Crystal record: AlPS2Se2 (P1)

This crystal was modelled from InPS2Se2 (P1) by replacing In by Al.

How was it computed?
Structure relaxed by PBEsol in our DFT code. Also run on that structure: G0W0@r2SCAN (VASP). Relaxed separately: the machine-learned potential PET-OMat-S.

Computing times, on virtual CPUs of a shared AMD EPYC server
Method | k-points | One run
PBEsol (our DFT code) | 6×6×6 | 78 s on 1 CPU
r2SCAN (our DFT code) | 6×6×6 | 52 s on 1 CPU
TASK (GPAW) | 6×6×6 | not given
DD-r2SCANH (our DFT code) | 3×3×3 | 69 s on 1 CPU
HSE06 (our DFT code) | 3×3×3 | 72 s on 1 CPU
HSE06 (VASP) | 3×3×3 | not given
G0W0@r2SCAN (VASP) | 4×4×6 | not given
evGW0@r2SCAN (VASP) | 3×3×4 | not given
RPA@r2SCAN (VASP) | n/a | not given
PET-OMat-S | n/a | under 1 s on 1 CPU
One run is the wall time to compute the 6-atom cell from scratch, at fixed geometry with those k-points, plus any analysis of its bands, orbitals and charges, which differs between methods. One run of DD-r2SCANH (our DFT code) leaves out the run for its permittivity. Semilocal runs correct the energies, forces and stresses of HSE06 (our DFT code) and HSE06 (VASP) for a coarse k-mesh, and a single run's time leaves them out. The RPA's time for a cell covers about twenty starts of its program, on the primitive cell and several k-meshes, which count as one run.

The G0W0@r2SCAN gap is rough, as its basis and k-mesh aren't fully converged. The formation energy's elemental references include orthorhombic P and the S8 molecule.

Where are the atoms?
The crystal is triclinic (P1). Its primitive cell in fractional coordinates:
a, b, c = 5.67, 5.679, 5.881 Å; α, β, γ = 117.57°, 117.68°, 90.36°
P 0.7636 0.2461 0.5001
S 0.1034 0.1497 0.7469
S 0.8573 0.3535 0.2555
Se 0.4064 0.8764 0.2386
Se 0.6392 0.592 0.7594
Al 0.9983 0.0039 0.9995

Al has 2 S at 2.28 and 2 Se at 2.41 Å; P has 2 S at 2.06 to 2.07 and 2 Se at 2.22 Å.

What does the calculation predict?
Band gap (eV): PBEsol gives 1.48, G0W0@r2SCAN gives 2.95
Formation energy (eV/atom): PBEsol gives −0.468, PET-OMat-S gives −0.476
Volume per atom (Å³): PBEsol gives 23.77, PET-OMat-S gives 25.86
Mean static permittivity: PBEsol gives 8.9
Bulk modulus (GPa): PBEsol gives 23, PET-OMat-S gives 18
Harmonic-mean electron mass (m_e): PBEsol gives 0.644

In PBEsol the gap is indirect; the valence edge is mainly Se p and S p; the conduction edge is mainly Se p, P s and S p. The self-consistent evGW0@r2SCAN in the program VASP gives a band gap of 3.15 eV. The cohesive energies that follow leave out zero-point motion and spin-orbit coupling. Auxiliary-field quantum Monte Carlo (AFQMC, in our DFT code with VASP) gives a cohesive energy of 3.64 ± 0.05 eV/atom at the PBEsol geometry, while PBEsol gives 3.87, r2SCAN gives 3.56, Hartree-Fock gives 1.87 and the RPA on Hartree-Fock's orbitals gives 3.23.

What is known of its stability?
At 0 K, PBEsol finds no imaginary vibration at the zone centre. The RPA's numerical error is about 5 meV per atom in a crystal with a clear gap and 15 in one without, or at times three times that, so it doesn't resolve smaller differences. In RPA@r2SCAN (VASP), at the PBEsol geometry and so with some strain energy, this crystal's formation energy from the elements is −0.646 eV/atom.